Relaxed structures: SrCd

In SrCd, every Sr atom was replaced by Ca, Mn or Ba. Each began in the structure of SrCd, and the atoms and the lattice relaxed within its symmetry.

SrCd (Pm-3m), relaxed in RPBE (VASP):
{"group": "Pm-3m", "cell": {"a": 4.158}, "sites": [["Cd", "1a", 0, 0, 0], ["Sr", "1b", 0.5, 0.5, 0.5]]}

CaCd (Pm-3m), relaxed in RPBE (VASP):
{"group": "Pm-3m", "cell": {"a": 3.923}, "sites": [["Ca", "1b", 0.5, 0.5, 0.5], ["Cd", "1a", 0, 0, 0]]}

MnCd (Pm-3m), spin-polarized, not the ground state, relaxed in RPBE (VASP):
{"group": "Pm-3m", "cell": {"a": 3.364}, "sites": [["Cd", "1a", 0, 0, 0], ["Mn", "1b", 0.5, 0.5, 0.5]]}

MnCd (Pm-3m), spin-polarized, not the ground state, relaxed in r2SCAN (VASP):
{"group": "Pm-3m", "cell": {"a": 3.317}, "sites": [["Cd", "1a", 0, 0, 0], ["Mn", "1b", 0.5, 0.5, 0.5]]}

BaCd (Pm-3m), relaxed in PBE (GPAW):
{"group": "Pm-3m", "cell": {"a": 4.267}, "sites": [["Ba", "1b", 0.5, 0.5, 0.5], ["Cd", "1a", 0, 0, 0]]}

BaCd (Pm-3m), relaxed in RPBE (VASP):
{"group": "Pm-3m", "cell": {"a": 4.356}, "sites": [["Ba", "1b", 0.5, 0.5, 0.5], ["Cd", "1a", 0, 0, 0]]}

BaCd (Pm-3m), relaxed in r2SCAN (VASP):
{"group": "Pm-3m", "cell": {"a": 4.239}, "sites": [["Ba", "1b", 0.5, 0.5, 0.5], ["Cd", "1a", 0, 0, 0]]}

CaCd (Pm-3m), held on the lattice of SrCd, relaxed in PBE (GPAW):
{"group": "Pm-3m", "cell": {"a": 4.071}, "sites": [["Ca", "1b", 0.5, 0.5, 0.5], ["Cd", "1a", 0, 0, 0]]}

CaCd (Pm-3m), held on the lattice of SrCd, relaxed in RPBE (VASP):
{"group": "Pm-3m", "cell": {"a": 4.158}, "sites": [["Ca", "1b", 0.5, 0.5, 0.5], ["Cd", "1a", 0, 0, 0]]}

CaCd (Pm-3m), held on the lattice of SrCd, relaxed in r2SCAN (VASP):
{"group": "Pm-3m", "cell": {"a": 4.047}, "sites": [["Ca", "1b", 0.5, 0.5, 0.5], ["Cd", "1a", 0, 0, 0]]}
